Relaxed structures: CrIr

Films of CrIr with (110) faces were cut to different thicknesses. Each has the bulk's composition, and bare surfaces. Indices refer to the conventional cell of the ordered crystal (P4/mmm). On the cubic axes of the simpler crystal in which Cr and Ir aren't told apart, (110) is of the type {100}. The in-plane lattice was held at the bulk's, and all atoms relaxed.

CrIr (P4/mmm), relaxed in PBEsol:
{"group": "P4/mmm", "cell": {"a": 2.642, "c": 3.649}, "sites": [["Cr", "1a", 0, 0, 0], ["Ir", "1d", 0.5, 0.5, 0.5]]}

The (110) surface of CrIr (P4/mmm), 5.6 Å film, spin-polarized, relaxed in PBEsol (doubtful):
6
Lattice="3.6482 0 0 0 3.7357 0 0 0 16.7354" pbc="T T F"
Ir 1.824 0 6.517
Cr 0 1.868 6.581
Cr 0 0 8.368
Ir 1.824 1.868 8.368
Ir 1.824 0 10.218
Cr 0 1.868 10.155

The (110) surface of CrIr (P4/mmm), 9.3 Å film, spin-polarized, relaxed in PBEsol (doubtful):
10
Lattice="3.6482 0 0 0 3.7357 0 0 0 20.4708" pbc="T T F"
Ir 1.824 0 6.488
Cr 0 1.868 6.589
Cr 0 0 8.323
Ir 1.824 1.868 8.353
Ir 1.824 0 10.235
Cr 0 1.868 10.235
Cr 0 0 12.148
Ir 1.824 1.868 12.118
Cr 0 1.868 13.882
Ir 1.824 0 13.983

The (110) surface of CrIr (P4/mmm), 13.1 Å film, spin-polarized, relaxed in PBEsol (doubtful):
14
Lattice="3.6482 0 0 0 3.7357 0 0 0 24.2063" pbc="T T F"
Ir 1.824 0 6.478
Cr 0 1.868 6.575
Cr 0 0 8.312
Ir 1.824 1.868 8.337
Ir 1.824 0 10.214
Cr 0 1.868 10.238
Cr 0 0 12.103
Ir 1.824 1.868 12.103
Ir 1.824 0 13.992
Cr 0 1.868 13.969
Cr 0 0 15.894
Ir 1.824 1.868 15.869
Cr 0 1.868 17.632
Ir 1.824 0 17.728

The (110) surface of CrIr (P4/mmm), 16.8 Å film, spin-polarized, relaxed in PBEsol (doubtful):
18
Lattice="3.6482 0 0 0 3.7357 0 0 0 27.9417" pbc="T T F"
Ir 1.824 0 6.464
Cr 0 1.868 6.561
Cr 0 0 8.305
Ir 1.824 1.868 8.325
Ir 1.824 0 10.203
Cr 0 1.868 10.22
Cr 0 0 12.095
Ir 1.824 1.868 12.086
Ir 1.824 0 13.971
Cr 0 1.868 13.971
Cr 0 0 15.847
Ir 1.824 1.868 15.856
Ir 1.824 0 17.739
Cr 0 1.868 17.722
Cr 0 0 19.637
Ir 1.824 1.868 19.617
Cr 0 1.868 21.381
Ir 1.824 0 21.477
